Relaxed structures: AsP

Sheets with different numbers of (0001) layers were taken from layered AsP, stacked as in the bulk. Each sheet stands free in vacuum, and its atoms and in-plane lattice relaxed.

AsP (P3m1), relaxed in r2SCAN+D3(BJ) (our DFT code):
{"group": "P3m1", "cell": {"a": 3.437, "c": 4.441}, "sites": [["As", "1a", 0, 0, 0.9755], ["P", "1b", "1/3", "2/3", 0.267]]}

AsP (P3m1), relaxed in LDA (Quantum ESPRESSO) (doubtful: it relaxed to a cell whose proportions differ from the given one's by over 8%):
{"group": "P3m1", "cell": {"a": 3.409, "c": 3.979}, "sites": [["As", "1a", 0, 0, 0.9549], ["P", "1b", "1/3", "2/3", 0.2876]]}

A sheet of AsP (P3m1), 1 layer, relaxed in r2SCAN+D3(BJ) (our DFT code):
2
Lattice="3.4229 0 0 -1.7114 2.9643 0 0 0 14.3136" pbc="T T F"
As 0 0 6.506
P 0 1.976 7.807

A sheet of AsP (P3m1), 1 layer, relaxed in rVV10 (our DFT code):
2
Lattice="3.4851 0 0 -1.7425 3.0182 0 0 0 14.3136" pbc="T T F"
As 0 0 6.494
P 0 2.012 7.819

A sheet of AsP (P3m1), 1 layer, relaxed in LDA (Quantum ESPRESSO):
2
Lattice="3.3803 0 0 -1.6901 2.9274 0 0 0 14.3136" pbc="T T F"
As 0 0 6.497
P 0 1.952 7.816

A sheet of AsP (P3m1), 2 layers, relaxed in r2SCAN+D3(BJ) (our DFT code):
4
Lattice="3.4253 0 0 -1.7127 2.9664 0 0 0 18.7042" pbc="T T F"
As 0 0 6.383
P 0 1.978 7.683
As 0 0 11.021
P 0 1.978 12.321

A sheet of AsP (P3m1), 2 layers, relaxed in rVV10 (our DFT code):
4
Lattice="3.4948 0 0 -1.7474 3.0265 0 0 0 18.7042" pbc="T T F"
As 0 0 6.393
P 0 2.018 7.717
As 0 0 10.988
P 0 2.018 12.311

A sheet of AsP (P3m1), 2 layers, relaxed in LDA (Quantum ESPRESSO):
4
Lattice="3.3931 0 0 -1.6966 2.9385 0 0 0 18.7042" pbc="T T F"
As 0 0 6.527
P 0 1.959 7.847
As 0 0 10.858
P 0 1.959 12.176

A sheet of AsP (P3m1), 4 layers, relaxed in r2SCAN+D3(BJ) (our DFT code):
8
Lattice="3.4284 0 0 -1.7142 2.9691 0 0 0 27.4852" pbc="T T F"
As 0 0 6.198
P 0 1.979 7.496
As 0 0 10.803
P 0 1.979 12.102
As 0 0 15.388
P 0 1.979 16.686
As 0 0 19.984
P 0 1.979 21.284

A sheet of AsP (P3m1), 4 layers, relaxed in rVV10 (our DFT code):
8
Lattice="3.5073 0 0 -1.7536 3.0374 0 0 0 27.4852" pbc="T T F"
As 0 0 6.342
P 0 2.025 7.661
As 0 0 10.856
P 0 2.025 12.174
As 0 0 15.319
P 0 2.025 16.638
As 0 0 19.816
P 0 2.025 21.135
